Monoclinic Pb2Ge2SSeTe2 from first principles

Pb2Ge2SSeTe2 was derived from Ge4SSeTe2 (Pm; itself made from GeSe by substitution) by making a 2 + 2 superlattice of Ge and Sn (001) planes (on the ordered crystal's own axes), then replacing Sn by Pb.

VASP relaxed the cell in rev-vdW-DF2, with PBE PAW potentials (S, Ge_d, Se, Te, Pb_d), a 500 eV cutoff, Gaussian smearing of 0.1 eV.

Computing times, on virtual CPUs of a shared server
Method | k-points | One run
rev-vdW-DF2 (VASP) | 9×8×3 | 2.7 min on 4 CPUs
One run is the wall time to compute the 8-atom cell from scratch, at fixed geometry with those k-points, plus any analysis of its bands, orbitals and charges, which differs between methods.

An atom moved by 1.1 Å as the cell relaxed, so its bonds may not be those that it was built with. The formation energy's elemental references include the S8 molecule.

Monoclinic, Pm (No. 6), with a = 4.614 Å, b = 4.164 Å, c = 12.056 Å, β = 98.8°
S 1a (0.989, 0, 0.3735)
Pb 1b (0.156, 1/2, 0.9020), 1a (0.742, 0, 0.1320)
Ge 1a (0.746, 0, 0.5401), 1b (0.310, 1/2, 0.4030)
Se 1b (0.299, 1/2, 0.1639)
Te 1a (0.648, 0, 0.8571), 1b (0.109, 1/2, 0.6284)

Property | rev-vdW-DF2
Formation energy (eV/atom) | −0.275
Volume per atom (Å³) | 28.60

It has no band gap in rev-vdW-DF2.